Relaxed structures: CoNiSi4

One point defect at a time was put into CoNiSi4: Si vacancy; Co vacancy; Ni vacancy. The perfect cell has 24 atoms. Its lattice was held, and the atoms relaxed.

CoNiSi4 (P4/mmm), relaxed in r2SCAN (VASP):
{"group": "P4/mmm", "cell": {"a": 3.772, "c": 5.326}, "sites": [["Co", "1d", 0.5, 0.5, 0.5], ["Ni", "1a", 0, 0, 0], ["Si", "4i", 0, 0.5, 0.2541]]}

A neutral Si vacancy in CoNiSi4 (P4/mmm), 24-atom cell, relaxed in r2SCAN (VASP):
23
Lattice="3.7716 3.7716 5.3257 -3.7716 3.7716 -5.3257 -3.7716 -3.7716 5.3257" pbc="T T T"
Si -1.886 3.772 -1.369
Si -3.788 1.89 -1.348
Ni -3.768 3.772 0.001
Ni -0.003 3.772 0.001
Si -1.886 0 1.348
Si -1.886 3.772 1.348
Si -3.786 1.877 1.356
Si 0.014 1.877 1.356
Si 0.014 5.666 1.356
Co -1.886 1.884 2.65
Co 1.886 1.912 2.688
Co 1.886 5.631 2.688
Si -3.755 -1.881 3.978
Si -1.886 0 3.958
Si -3.755 1.881 3.978
Si -0.017 1.881 3.978
Si -1.886 3.772 3.97
Si 1.886 3.772 3.972
Ni -3.762 3.772 5.324
Ni -0.009 3.772 5.324
Si -1.886 0 6.666
Si -0.014 1.895 6.681
Co 1.886 1.887 7.976

A neutral Co vacancy in CoNiSi4 (P4/mmm), 24-atom cell, relaxed in r2SCAN (VASP):
{"group": "I-42m", "cell": {"a": 7.543, "c": 10.651}, "sites": [["Co", "2b", 0, 0, 0.5], ["Co", "4c", 0, 0.5, 0], ["Ni", "8i", 0.2316, 0.2316, 0.7596], ["Si", "16j", 0.0074, 0.2491, 0.3768], ["Si", "16j", 0.0189, 0.2487, 0.1225]]}

A neutral Ni vacancy in CoNiSi4 (P4/mmm), 24-atom cell, relaxed in r2SCAN (VASP):
{"group": "I4/mmm", "cell": {"a": 7.543, "c": 10.651}, "sites": [["Co", "8f", 0.25, 0.25, 0.25], ["Ni", "2b", 0, 0, 0.5], ["Ni", "4c", 0, 0.5, 0], ["Si", "16n", 0, 0.245, 0.1236], ["Si", "16n", 0, 0.2499, 0.3731]]}
